Relaxed structures: LaZnSi

Superlattices of LaZnSi and LaCdSi were built with (110) interfaces. Each has n planes of Zn and then n of Cd, and n was varied. Indices refer to the conventional cell of the ordered crystal (I41md). Each stands free: its atoms and lattice relaxed, so the two kinds of layer share one in-plane lattice. The two pure crystals are given unstrained, in the same structure.

LaZnSi (I41md), relaxed in PBEsol (VASP):
{"group": "I4_1md", "cell": {"a": 4.226, "c": 14.558}, "sites": [["La", "4a", 0, 0, 0], ["Si", "4a", 0, 0, 0.4167], ["Zn", "4a", 0, 0, 0.5832]]}

La2ZnCdSi2 (Imm2), 1 + 1 superlattice, relaxed in PBEsol (VASP):
{"group": "Imm2", "cell": {"a": 4.222, "b": 4.354, "c": 14.978}, "sites": [["Cd", "2a", 0, 0, 0.4168], ["La", "2a", 0, 0, 0.0051], ["La", "2b", 0, 0.5, 0.7462], ["Si", "2a", 0, 0, 0.5881], ["Si", "2b", 0, 0.5, 0.3271], ["Zn", "2b", 0, 0.5, 0.1669]]}

La2ZnCdSi2 (Pc), 2 + 2 superlattice, relaxed in PBEsol (VASP):
{"group": "Pc", "cell": {"a": 6.08, "b": 6.078, "c": 8.056, "beta": 112.01}, "sites": [["Cd", "2a", 0.4114, 0.1247, 0.3316], ["La", "2a", 0.5017, 0.3766, 0.0001], ["La", "2a", 0.9971, 0.1256, 0.5001], ["Si", "2a", 0.0697, 0.3857, 0.159], ["Si", "2a", 0.5981, 0.1376, 0.6735], ["Zn", "2a", 0.9222, 0.3773, 0.8363]]}

LaCdSi (I41md), relaxed in PBEsol (VASP):
{"group": "I4_1md", "cell": {"a": 4.358, "c": 15.36}, "sites": [["Cd", "4a", 0, 0, 0.583], ["La", "4a", 0, 0, 0.9992], ["Si", "4a", 0, 0, 0.4176]]}
